Relaxed structures: KRbAu2

Films of KRbAu2 with (110) faces were cut to different thicknesses. Each has the bulk's composition, and bare surfaces. The in-plane lattice was held at the bulk's, and all atoms relaxed.

The (110) surface of KRbAu2 (Fm-3m), 5.8 Å film, relaxed in PBE (GPAW):
8
Lattice="8.2253 0 0 0 5.8161 0 0 0 15.9065" pbc="T T F"
Rb 4.113 2.908 6.191
Au 1.641 0 6.571
Au 6.585 0 6.571
K 0 2.908 6.96
K 4.113 0 8.946
Au 2.472 2.908 9.335
Au 5.753 2.908 9.335
Rb 0 0 9.716

The (110) surface of KRbAu2 (Fm-3m), 5.8 Å film, relaxed in PBE+D3 (SIESTA):
8
Lattice="7.8546 0 0 0 5.554 0 0 0 15.9065" pbc="T T F"
Rb 3.927 2.777 6.115
K 0 2.777 6.534
Au 1.809 0 6.854
Au 6.046 0 6.854
Au 2.118 2.777 9.053
Au 5.736 2.777 9.053
K 3.927 0 9.373
Rb 0 0 9.791

The (110) surface of KRbAu2 (Fm-3m), 8.7 Å film, relaxed in PBE (GPAW):
12
Lattice="8.2253 0 0 0 5.8161 0 0 0 18.813" pbc="T T F"
Rb 4.113 2.908 6.371
Au 1.989 0 6.551
Au 6.236 0 6.551
K 0 2.908 6.684
Rb 0 0 9.406
K 4.113 0 9.406
Au 2.184 2.908 9.406
Au 6.041 2.908 9.406
K 0 2.908 12.129
Au 1.989 0 12.262
Au 6.236 0 12.262
Rb 4.113 2.908 12.442

The (110) surface of KRbAu2 (Fm-3m), 8.7 Å film, relaxed in PBE+D3 (SIESTA):
12
Lattice="7.8546 0 0 0 5.554 0 0 0 18.813" pbc="T T F"
Rb 3.927 2.777 6.283
Au 1.937 0 6.705
Au 5.918 0 6.705
K 0 2.777 6.736
Rb 0 0 9.406
K 3.927 0 9.406
Au 2.141 2.777 9.406
Au 5.714 2.777 9.406
Au 1.937 0 12.108
Au 5.918 0 12.108
K 0 2.777 12.077
Rb 3.927 2.777 12.53

The (110) surface of KRbAu2 (Fm-3m), 11.6 Å film, relaxed in PBE (GPAW):
16
Lattice="8.2253 0 0 0 5.8161 0 0 0 21.7195" pbc="T T F"
Rb 4.113 2.908 6.339
Au 1.973 0 6.59
Au 6.252 0 6.59
K 0 2.908 6.632
Au 2.127 2.908 9.302
Au 6.099 2.908 9.302
K 4.113 0 9.353
Rb 0 0 9.482
Rb 4.113 2.908 12.237
Au 1.986 0 12.417
Au 6.239 0 12.417
K 0 2.908 12.367
K 4.113 0 15.088
Au 2.139 2.908 15.129
Au 6.086 2.908 15.129
Rb 0 0 15.381

The (110) surface of KRbAu2 (Fm-3m), 11.6 Å film, relaxed in PBE+D3 (SIESTA):
16
Lattice="7.8546 0 0 0 5.554 0 0 0 21.7195" pbc="T T F"
Rb 3.927 2.777 6.084
K 0 2.777 6.618
Au 2.073 0 6.907
Au 5.782 0 6.907
Au 2.18 2.777 9.092
Au 5.674 2.777 9.092
Rb 0 0 9.568
K 3.927 0 9.713
K 0 2.777 12.006
Rb 3.927 2.777 12.152
Au 1.747 0 12.628
Au 6.107 0 12.628
Au 1.855 2.777 14.813
Au 6 2.777 14.813
K 3.927 0 15.101
Rb 0 0 15.636

The (110) surface of KRbAu2 (Fm-3m), 14.5 Å film, relaxed in PBE (GPAW):
20
Lattice="8.2253 0 0 0 5.8161 0 0 0 24.626" pbc="T T F"
Rb 4.113 2.908 6.361
Au 1.973 0 6.565
Au 6.253 0 6.565
K 0 2.908 6.652
K 4.113 0 9.342
Au 2.124 2.908 9.355
Au 6.101 2.908 9.355
Rb 0 0 9.455
Au 2.076 0 12.313
Au 6.149 0 12.313
K 0 2.908 12.313
Rb 4.113 2.908 12.313
Rb 0 0 15.171
K 4.113 0 15.284
Au 2.124 2.908 15.271
Au 6.101 2.908 15.271
K 0 2.908 17.974
Au 1.973 0 18.061
Au 6.253 0 18.061
Rb 4.113 2.908 18.265

The (110) surface of KRbAu2 (Fm-3m), 14.5 Å film, relaxed in PBE+D3 (SIESTA):
20
Lattice="7.8546 0 0 0 5.554 0 0 0 24.626" pbc="T T F"
Rb 3.927 2.777 6.392
K 0 2.777 6.75
Au 1.881 0 6.881
Au 5.974 0 6.881
Au 2.063 2.777 9.399
Au 5.791 2.777 9.399
K 3.927 0 9.504
Rb 0 0 9.637
Au 2.045 0 12.313
Au 5.81 0 12.313
K 0 2.777 12.313
Rb 3.927 2.777 12.313
Rb 0 0 14.989
K 3.927 0 15.122
Au 2.063 2.777 15.227
Au 5.791 2.777 15.227
Au 1.881 0 17.745
Au 5.974 0 17.745
K 0 2.777 17.876
Rb 3.927 2.777 18.234
